Relaxed structures: Hf2ZrNbN4

In Hf2ZrNbN4, one Zr atom in 4 was replaced by Sc or Pb. All runs used one cell of 32 atoms, in which the atoms and the lattice relaxed.

Hf2ZrNbN4 (R-3m), relaxed in r2SCAN:
{"group": "R-3m", "cell": {"a": 3.195, "c": 31.247}, "sites": [["Hf", "6c", 0, 0, 0.2481], ["N", "6c", 0, 0, 0.1248], ["N", "6c", 0, 0, 0.3782], ["Nb", "3b", 0, 0, 0.5], ["Zr", "3a", 0, 0, 0]]}

Hf2ZrNbN4 (R-3m), relaxed in PBEsol:
{"group": "R-3m", "cell": {"a": 3.176, "c": 31.002}, "sites": [["Hf", "6c", 0, 0, 0.2482], ["N", "6c", 0, 0, 0.1255], ["N", "6c", 0, 0, 0.3777], ["Nb", "3b", 0, 0, 0.5], ["Zr", "3a", 0, 0, 0]]}

Hf2ZrNbN4 (R-3m), relaxed in HSE06:
{"group": "R-3m", "cell": {"a": 3.186, "c": 31.098}, "sites": [["Hf", "6c", 0, 0, 0.2479], ["N", "6c", 0, 0, 0.125], ["N", "6c", 0, 0, 0.378], ["Nb", "3b", 0, 0, 0.5], ["Zr", "3a", 0, 0, 0]]}

Sc substituting for Zr in Hf2ZrNbN4 (R-3m), 1 in 4, relaxed in r2SCAN:
{"group": "R-3m", "cell": {"a": 6.39, "c": 31.121}, "sites": [["Hf", "6c", 0, 0, 0.2481], ["Hf", "18h", 0.0003, 0.5002, 0.7517], ["N", "6c", 0, 0, 0.1247], ["N", "6c", 0, 0, 0.3779], ["N", "18h", 0.0003, 0.5002, 0.8754], ["N", "18h", 0.0029, 0.5015, 0.6227], ["Nb", "3b", 0, 0, 0.5], ["Nb", "9d", 0, 0.5, 0.5], ["Sc", "3a", 0, 0, 0], ["Zr", "9e", 0, 0.5, 0]]}

Sc substituting for Zr in Hf2ZrNbN4 (R-3m), 1 in 4, relaxed in PBEsol:
{"group": "R-3m", "cell": {"a": 6.349, "c": 30.902}, "sites": [["Hf", "6c", 0, 0, 0.2482], ["Hf", "18h", 0.0003, 0.5002, 0.7516], ["N", "6c", 0, 0, 0.1254], ["N", "6c", 0, 0, 0.3775], ["N", "18h", 0.0003, 0.5001, 0.8747], ["N", "18h", 0.0028, 0.5014, 0.623], ["Nb", "3b", 0, 0, 0.5], ["Nb", "9d", 0, 0.5, 0.5], ["Sc", "3a", 0, 0, 0], ["Zr", "9e", 0, 0.5, 0]]}

Sc substituting for Zr in Hf2ZrNbN4 (R-3m), 1 in 4, relaxed in HSE06:
{"group": "R-3m", "cell": {"a": 6.374, "c": 30.965}, "sites": [["Hf", "6c", 0, 0, 0.2477], ["Hf", "18h", 0.0001, 0.5, 0.7519], ["N", "6c", 0, 0, 0.1249], ["N", "6c", 0, 0, 0.3776], ["N", "18h", 0.0002, 0.5001, 0.8752], ["N", "18h", 0.0029, 0.5014, 0.623], ["Nb", "3b", 0, 0, 0.5], ["Nb", "9d", 0, 0.5, 0.5], ["Sc", "3a", 0, 0, 0], ["Zr", "9e", 0, 0.5, 0]]}

Pb substituting for Zr in Hf2ZrNbN4 (R-3m), 1 in 4, relaxed in r2SCAN:
{"group": "R-3m", "cell": {"a": 6.443, "c": 31.588}, "sites": [["Hf", "6c", 0, 0, 0.243], ["Hf", "18h", 0.0034, 0.5017, 0.2475], ["N", "6c", 0, 0, 0.1243], ["N", "6c", 0, 0, 0.3785], ["N", "18h", 0.0073, 0.5036, 0.1255], ["N", "18h", 0.0197, 0.5098, 0.3817], ["Nb", "3b", 0, 0, 0.5], ["Nb", "9d", 0, 0.5, 0.5], ["Pb", "3a", 0, 0, 0], ["Zr", "9e", 0, 0.5, 0]]}

Pb substituting for Zr in Hf2ZrNbN4 (R-3m), 1 in 4, relaxed in PBEsol:
{"group": "R-3m", "cell": {"a": 6.409, "c": 31.278}, "sites": [["Hf", "6c", 0, 0, 0.2436], ["Hf", "18h", 0.0038, 0.5019, 0.2474], ["N", "6c", 0, 0, 0.1252], ["N", "6c", 0, 0, 0.3778], ["N", "18h", 0.0049, 0.5024, 0.1262], ["N", "18h", 0.02, 0.51, 0.3811], ["Nb", "3b", 0, 0, 0.5], ["Nb", "9d", 0, 0.5, 0.5], ["Pb", "3a", 0, 0, 0], ["Zr", "9e", 0, 0.5, 0]]}

Pb substituting for Zr in Hf2ZrNbN4 (R-3m), 1 in 4, relaxed in HSE06:
{"group": "R-3m", "cell": {"a": 6.427, "c": 31.42}, "sites": [["Hf", "6c", 0, 0, 0.2424], ["Hf", "18h", 0.0036, 0.5018, 0.2475], ["N", "6c", 0, 0, 0.1245], ["N", "6c", 0, 0, 0.3783], ["N", "18h", 0.0081, 0.504, 0.1256], ["N", "18h", 0.02, 0.51, 0.3813], ["Nb", "3b", 0, 0, 0.5], ["Nb", "9d", 0, 0.5, 0.5], ["Pb", "3a", 0, 0, 0], ["Zr", "9e", 0, 0.5, 0]]}
